Computed properties of Ag2InGaSe4 (P-3m1)

Ag2InGaSe4 was modelled from Ag2InGaO4 (P-3m1) by replacing O by Se.

Structure relaxed by r2SCAN in the program VASP. Relaxed separately: the hybrid HSE06 (VASP), PBEsol (VASP) and the machine-learned potential SevenNet-0.

Computing times, on virtual CPUs of a shared Intel Xeon server
Method | k-points | One run
r2SCAN (VASP) | 11×11×2 | 3.8 min on 4 CPUs
PBEsol (VASP) | 11×11×2 | 3.2 min on 1 CPU
r2SCAN+D4 (VASP) | 11×11×2 | 5.8 min on 4 CPUs
TASK (VASP) | 11×11×2 | 18 min on 2 CPUs
HSEsol (VASP) | 6×6×1 | 4.2 min on 16 CPUs
HSE06 (VASP) | 4×4×1 | 3.7 min on 16 CPUs
SevenNet-0 | n/a | under 1 s on 1 CPU
One run is the wall time to compute the 8-atom cell from scratch, at fixed geometry with those k-points, plus any analysis of its bands, orbitals and charges, which differs between methods. Semilocal runs correct the energies, forces and stresses of HSE06 (VASP) for a coarse k-mesh, and a single run's time leaves them out.

A machine-learned potential finds that this structure, once disturbed, distorts and gains at least 83 meV per atom. The HSE06 k-mesh is coarse, which can put its gap about 0.05 eV off. The density of states is a broadened average over interpolated bands, and can be 20% or more from the value at the Fermi level itself.

data_Ag2InGaSe4
_symmetry_space_group_name_H-M 'P-3m1'
_symmetry_Int_Tables_number 164
_cell_length_a 3.911
_cell_length_b 3.911
_cell_length_c 15.582
_cell_angle_alpha 90
_cell_angle_beta 90
_cell_angle_gamma 120
loop_
_atom_site_label
_atom_site_fract_x
_atom_site_fract_y
_atom_site_fract_z
Se1 0.3333 0.6667 0.0972
Se2 0.3333 0.6667 0.4135
Ga1 0 0 0.5
Ag1 0.3333 0.6667 0.2554
In1 0 0 0

Method | Band gap (eV) | Formation energy (eV/atom) | Volume per atom (Å³) | Density of states at E_F (states/eV per atom)
r2SCAN | 0.33 | −0.374 | 25.80 | n/a
HSE06 | 0.80 | −0.405 | 26.00 | n/a
PBEsol | 0.00 | −0.237 | 25.36 | 0.09
SevenNet-0 | n/a | −0.282 | 26.41 | n/a

In r2SCAN the valence edge is mainly Se p.

At 0 K, SevenNet-0 finds almost no stiffness against one strain.